Relaxed structures: MnFe2Ni

In MnFe2Ni, every Mn atom was replaced by V or Pt. Each began in the structure of MnFe2Ni, and the atoms and the lattice relaxed within its symmetry.

MnFe2Ni (R-3m), spin-polarized, relaxed in HSE03:
{"group": "R-3m", "cell": {"a": 2.695, "c": 25.17}, "sites": [["Fe", "6c", 0, 0, 0.2447], ["Mn", "3a", 0, 0, 0], ["Ni", "3b", 0, 0, 0.5]]}

VFe2Ni (R-3m), spin-polarized, unstable to distortion according to a learned potential, relaxed in PBEsol:
{"group": "R-3m", "cell": {"a": 2.477, "c": 25.0}, "sites": [["Fe", "6c", 0, 0, 0.2474], ["Ni", "3b", 0, 0, 0.5], ["V", "3a", 0, 0, 0]]}

PtFe2Ni (R-3m), spin-polarized, relaxed in r2SCAN:
{"group": "R-3m", "cell": {"a": 2.652, "c": 25.188}, "sites": [["Fe", "6c", 0, 0, 0.2452], ["Ni", "3b", 0, 0, 0.5], ["Pt", "3a", 0, 0, 0]]}

PtFe2Ni (R-3m), spin-polarized, relaxed in HSE03:
{"group": "R-3m", "cell": {"a": 2.736, "c": 24.654}, "sites": [["Fe", "6c", 0, 0, 0.245], ["Ni", "3b", 0, 0, 0.5], ["Pt", "3a", 0, 0, 0]]}

PtFe2Ni (R-3m), spin-polarized, relaxed in HSE06:
{"group": "R-3m", "cell": {"a": 2.741, "c": 24.575}, "sites": [["Fe", "6c", 0, 0, 0.2451], ["Ni", "3b", 0, 0, 0.5], ["Pt", "3a", 0, 0, 0]]}

VFe2Ni (R-3m), held on the lattice of MnFe2Ni, spin-polarized, relaxed in r2SCAN (doubtful):
{"group": "R-3m", "cell": {"a": 2.606, "c": 24.937}, "sites": [["Fe", "6c", 0, 0, 0.2461], ["Ni", "3b", 0, 0, 0.5], ["V", "3a", 0, 0, 0]]}

VFe2Ni (R-3m), held on the lattice of MnFe2Ni, spin-polarized, relaxed in PBEsol:
{"group": "R-3m", "cell": {"a": 2.435, "c": 24.098}, "sites": [["Fe", "6c", 0, 0, 0.2478], ["Ni", "3b", 0, 0, 0.5], ["V", "3a", 0, 0, 0]]}
